Relaxed structures: IrCS4

A uniaxial stress strained IrCS4 along [100]. Positive strain is tensile. Indices refer to the conventional cell of the ordered crystal (P21/c). The atoms and the rest of the lattice relaxed, so that the only stress is the imposed one.

IrCS4 (P21/c), -1.5% uniaxial strain along [100], relaxed in PBEsol (Quantum ESPRESSO):
{"group": "P2_1/c", "cell": {"a": 6.833, "b": 5.677, "c": 5.718, "beta": 110.17}, "sites": [["C", "2b", 0.5, 0, 0], ["Ir", "2a", 0, 0, 0], ["S", "4e", 0.0887, 0.6128, 0.9226], ["S", "4e", 0.3574, 0.1147, 0.1332]]}

IrCS4 (P21/c), -0.75% uniaxial strain along [100], relaxed in PBEsol (Quantum ESPRESSO):
{"group": "P2_1/c", "cell": {"a": 6.885, "b": 5.673, "c": 5.712, "beta": 110.19}, "sites": [["C", "2b", 0.5, 0, 0], ["Ir", "2a", 0, 0, 0], ["S", "4e", 0.0881, 0.6127, 0.9228], ["S", "4e", 0.3565, 0.113, 0.132]]}

IrCS4 (P21/c), +0.75% uniaxial strain along [100], relaxed in PBEsol (Quantum ESPRESSO):
{"group": "P2_1/c", "cell": {"a": 6.989, "b": 5.666, "c": 5.701, "beta": 110.23}, "sites": [["C", "2b", 0.5, 0, 0], ["Ir", "2a", 0, 0, 0], ["S", "4e", 0.0868, 0.6126, 0.9231], ["S", "4e", 0.355, 0.1094, 0.1298]]}

IrCS4 (P21/c), +1.5% uniaxial strain along [100], relaxed in PBEsol (Quantum ESPRESSO):
{"group": "P2_1/c", "cell": {"a": 7.041, "b": 5.663, "c": 5.696, "beta": 110.15}, "sites": [["C", "2b", 0.5, 0, 0], ["Ir", "2a", 0, 0, 0], ["S", "4e", 0.0862, 0.6125, 0.923], ["S", "4e", 0.3538, 0.109, 0.1274]]}

IrCS4 (P21/c), +1.5% uniaxial strain along [100], other dimensions held, relaxed in PBEsol (Quantum ESPRESSO):
{"group": "P2_1/c", "cell": {"a": 7.043, "b": 5.67, "c": 5.716, "beta": 110.47}, "sites": [["C", "2b", 0.5, 0, 0], ["Ir", "2a", 0, 0, 0], ["S", "4e", 0.0858, 0.6126, 0.9228], ["S", "4e", 0.3545, 0.1083, 0.1277]]}
